Relaxed structures: CoAgAl2

In CoAgAl2, the spins of the Co atoms were started parallel, alternating in sign from one plane of Co to the next, or absent. Indices refer to the conventional cell of the ordered crystal (P4/mmm). The atoms, the lattice and the sizes of the moments relaxed in each state.

CoAgAl2 (P4/mmm), spins ferromagnetic, relaxed in PBEsol (VASP):
{"group": "P4/mmm", "cell": {"a": 2.85, "c": 6.702}, "sites": [["Ag", "1b", 0, 0, 0.5], ["Al", "2h", 0.5, 0.5, 0.2079], ["Co", "1a", 0, 0, 0]]}

CoAgAl2 (P4/mmm), spins ferromagnetic, relaxed in r2SCAN (our DFT code):
{"group": "P4/mmm", "cell": {"a": 2.876, "c": 6.671}, "sites": [["Ag", "1b", 0, 0, 0.5], ["Al", "2h", 0.5, 0.5, 0.206], ["Co", "1a", 0, 0, 0]]}

CoAgAl2 (P4/mmm), spins alternating (001) planes, relaxed in PBEsol (VASP):
{"group": "P4/mmm", "cell": {"a": 2.846, "c": 6.72}, "sites": [["Ag", "1b", 0, 0, 0.5], ["Al", "2h", 0.5, 0.5, 0.208], ["Co", "1a", 0, 0, 0]]}

CoAgAl2 (P4/mmm), spins alternating (100) planes, relaxed in PBEsol (VASP):
{"group": "P4/mmm", "cell": {"a": 2.843, "c": 6.729}, "sites": [["Ag", "1b", 0, 0, 0.5], ["Al", "2h", 0.5, 0.5, 0.2079], ["Co", "1a", 0, 0, 0]]}

CoAgAl2 (P4/mmm), spins alternating (110) planes, relaxed in PBEsol (VASP):
{"group": "P4/mmm", "cell": {"a": 2.854, "c": 6.662}, "sites": [["Ag", "1b", 0, 0, 0.5], ["Al", "2h", 0.5, 0.5, 0.2087], ["Co", "1a", 0, 0, 0]]}

CoAgAl2 (P4/mmm), no spin, relaxed in PBEsol (VASP):
{"group": "P4/mmm", "cell": {"a": 2.842, "c": 6.729}, "sites": [["Ag", "1b", 0, 0, 0.5], ["Al", "2h", 0.5, 0.5, 0.208], ["Co", "1a", 0, 0, 0]]}

CoAgAl2 (P4/mmm), no spin, relaxed in r2SCAN (our DFT code):
{"group": "P4/mmm", "cell": {"a": 2.832, "c": 6.849}, "sites": [["Ag", "1b", 0, 0, 0.5], ["Al", "2h", 0.5, 0.5, 0.206], ["Co", "1a", 0, 0, 0]]}
